Relaxed structures: Pb3HgSTe3

In Pb3HgSTe3, every Pb atom was replaced by Cd, Sn or Eu. Each began in the structure of Pb3HgSTe3, and the atoms and the lattice relaxed within its symmetry.

Pb3HgSTe3 (R3m), unstable to distortion according to a learned potential, relaxed in PBEsol (our DFT code):
{"group": "R3m", "cell": {"a": 4.398, "c": 42.61}, "sites": [["Hg", "3a", 0, 0, 0.3772], ["Pb", "3a", 0, 0, 0.1286], ["Pb", "3a", 0, 0, 0.6261], ["Pb", "3a", 0, 0, 0.8683], ["S", "3a", 0, 0, 0.4984], ["Te", "3a", 0, 0, 0.0049], ["Te", "3a", 0, 0, 0.2473], ["Te", "3a", 0, 0, 0.7491]]}

Pb3HgSTe3 (R3m), unstable to distortion according to a learned potential, relaxed in LDA (SIESTA):
{"group": "R3m", "cell": {"a": 4.357, "c": 42.299}, "sites": [["Hg", "3a", 0, 0, 0.3772], ["Pb", "3a", 0, 0, 0.1282], ["Pb", "3a", 0, 0, 0.6263], ["Pb", "3a", 0, 0, 0.8684], ["S", "3a", 0, 0, 0.4982], ["Te", "3a", 0, 0, 0.0059], ["Te", "3a", 0, 0, 0.2475], ["Te", "3a", 0, 0, 0.7483]]}

Cd3HgSTe3 (R3m), unstable to distortion according to a learned potential, relaxed in PBEsol (our DFT code):
{"group": "R3m", "cell": {"a": 4.115, "c": 41.153}, "sites": [["Cd", "3a", 0, 0, 0.1315], ["Cd", "3a", 0, 0, 0.6225], ["Cd", "3a", 0, 0, 0.8686], ["Hg", "3a", 0, 0, 0.3772], ["S", "3a", 0, 0, 0.5003], ["Te", "3a", 0, 0, 0.2461], ["Te", "3a", 0, 0, 0.7544], ["Te", "3a", 0, 0, 0.9994]]}

Sn3HgSTe3 (R3m), unstable to distortion according to a learned potential, relaxed in LDA (SIESTA):
{"group": "R3m", "cell": {"a": 4.314, "c": 40.877}, "sites": [["Hg", "3a", 0, 0, 0.3776], ["S", "3a", 0, 0, 0.4986], ["Sn", "3a", 0, 0, 0.1296], ["Sn", "3a", 0, 0, 0.6254], ["Sn", "3a", 0, 0, 0.8676], ["Te", "3a", 0, 0, 0.0039], ["Te", "3a", 0, 0, 0.2465], ["Te", "3a", 0, 0, 0.7507]]}

Cd3HgSTe3 (R3m), held on the lattice of Pb3HgSTe3, relaxed in PBEsol (our DFT code):
{"group": "R3m", "cell": {"a": 4.394, "c": 42.655}, "sites": [["Cd", "3a", 0, 0, 0.1217], ["Cd", "3a", 0, 0, 0.6191], ["Cd", "3a", 0, 0, 0.8602], ["Hg", "3a", 0, 0, 0.371], ["S", "3a", 0, 0, 0.5096], ["Te", "3a", 0, 0, 0.0049], ["Te", "3a", 0, 0, 0.2546], ["Te", "3a", 0, 0, 0.759]]}
